Relaxed structures: As2Te3

A uniaxial stress strained As2Te3 along [100]. Positive strain is tensile. The atoms and the rest of the lattice relaxed, so that the only stress is the imposed one.

As2Te3 (C2/m), relaxed in PBE+D3(BJ) (our DFT code):
{"group": "C2/m", "cell": {"a": 14.077, "b": 4.034, "c": 9.726, "beta": 96.23}, "sites": [["As", "4i", 0.1137, 0.5, 0.4483], ["As", "4i", 0.1997, 0, 0.1411], ["Te", "4i", 0.027, 0, 0.2844], ["Te", "4i", 0.122, 0.5, 0.9603], ["Te", "4i", 0.2184, 0, 0.6587]]}

As2Te3 (C2/m), relaxed in PBEsol+D3 (SIESTA):
{"group": "C2/m", "cell": {"a": 13.945, "b": 4.076, "c": 9.747, "beta": 97.14}, "sites": [["As", "4i", 0.112, 0.5, 0.4498], ["As", "4i", 0.1979, 0, 0.1404], ["Te", "4i", 0.0237, 0, 0.2821], ["Te", "4i", 0.1193, 0.5, 0.9574], ["Te", "4i", 0.2168, 0, 0.6574]]}

As2Te3 (C2/m), -0.8% uniaxial strain along [100], relaxed in PBE+D3(BJ) (our DFT code):
{"group": "C2/m", "cell": {"a": 13.964, "b": 4.037, "c": 9.746, "beta": 96.41}, "sites": [["As", "4i", 0.1126, 0.5, 0.4479], ["As", "4i", 0.1998, 0, 0.1415], ["Te", "4i", 0.0257, 0, 0.2837], ["Te", "4i", 0.1213, 0.5, 0.9608], ["Te", "4i", 0.2178, 0, 0.658]]}

As2Te3 (C2/m), -0.8% uniaxial strain along [100], relaxed in PBEsol+D3 (SIESTA):
{"group": "C2/m", "cell": {"a": 13.833, "b": 4.08, "c": 9.767, "beta": 97.4}, "sites": [["As", "4i", 0.1108, 0.5, 0.4492], ["As", "4i", 0.198, 0, 0.1407], ["Te", "4i", 0.0223, 0, 0.2809], ["Te", "4i", 0.1186, 0.5, 0.9576], ["Te", "4i", 0.2163, 0, 0.6566]]}

As2Te3 (C2/m), +0.8% uniaxial strain along [100], relaxed in PBE+D3(BJ) (our DFT code):
{"group": "C2/m", "cell": {"a": 14.19, "b": 4.03, "c": 9.707, "beta": 96.06}, "sites": [["As", "4i", 0.1147, 0.5, 0.4486], ["As", "4i", 0.1996, 0, 0.1408], ["Te", "4i", 0.0282, 0, 0.2851], ["Te", "4i", 0.1226, 0.5, 0.9596], ["Te", "4i", 0.219, 0, 0.6594]]}

As2Te3 (C2/m), +0.8% uniaxial strain along [100], relaxed in PBEsol+D3 (SIESTA):
{"group": "C2/m", "cell": {"a": 14.055, "b": 4.074, "c": 9.716, "beta": 96.97}, "sites": [["As", "4i", 0.1132, 0.5, 0.4504], ["As", "4i", 0.1976, 0, 0.1397], ["Te", "4i", 0.025, 0, 0.2829], ["Te", "4i", 0.1197, 0.5, 0.9564], ["Te", "4i", 0.2175, 0, 0.6582]]}

As2Te3 (C2/m), +1.6% uniaxial strain along [100], relaxed in PBE+D3(BJ) (our DFT code):
{"group": "C2/m", "cell": {"a": 14.302, "b": 4.028, "c": 9.688, "beta": 95.91}, "sites": [["As", "4i", 0.1156, 0.5, 0.449], ["As", "4i", 0.1996, 0, 0.1405], ["Te", "4i", 0.0295, 0, 0.2857], ["Te", "4i", 0.1233, 0.5, 0.959], ["Te", "4i", 0.2196, 0, 0.66]]}

As2Te3 (C2/m), +1.6% uniaxial strain along [100], relaxed in r2SCAN+rVV10 (our DFT code):
{"group": "C2/m", "cell": {"a": 14.839, "b": 4.019, "c": 9.949, "beta": 94.64}, "sites": [["As", "4i", 0.1189, 0.5, 0.4393], ["As", "4i", 0.2049, 0, 0.141], ["Te", "4i", 0.0369, 0, 0.2882], ["Te", "4i", 0.1297, 0.5, 0.9663], ["Te", "4i", 0.2228, 0, 0.6643]]}

As2Te3 (C2/m), +1.6% uniaxial strain along [100], relaxed in PBEsol+D3 (SIESTA):
{"group": "C2/m", "cell": {"a": 14.166, "b": 4.072, "c": 9.685, "beta": 96.81}, "sites": [["As", "4i", 0.1143, 0.5, 0.4511], ["As", "4i", 0.1972, 0, 0.1391], ["Te", "4i", 0.0262, 0, 0.2838], ["Te", "4i", 0.1204, 0.5, 0.9553], ["Te", "4i", 0.2181, 0, 0.6591]]}

As2Te3 (C2/m), +1.6% uniaxial strain along [100], other dimensions held, relaxed in PBE+D3(BJ) (our DFT code):
{"group": "C2/m", "cell": {"a": 14.302, "b": 4.034, "c": 9.728, "beta": 96.33}, "sites": [["As", "4i", 0.1158, 0.5, 0.4475], ["As", "4i", 0.1998, 0, 0.1404], ["Te", "4i", 0.0295, 0, 0.2844], ["Te", "4i", 0.1236, 0.5, 0.9588], ["Te", "4i", 0.2194, 0, 0.6596]]}

As2Te3 (C2/m), +1.6% uniaxial strain along [100], other dimensions held, relaxed in PBEsol+D3 (SIESTA):
{"group": "C2/m", "cell": {"a": 14.167, "b": 4.077, "c": 9.748, "beta": 97.23}, "sites": [["As", "4i", 0.1145, 0.5, 0.4492], ["As", "4i", 0.1978, 0, 0.1393], ["Te", "4i", 0.0263, 0, 0.2824], ["Te", "4i", 0.1207, 0.5, 0.9558], ["Te", "4i", 0.2177, 0, 0.6586]]}
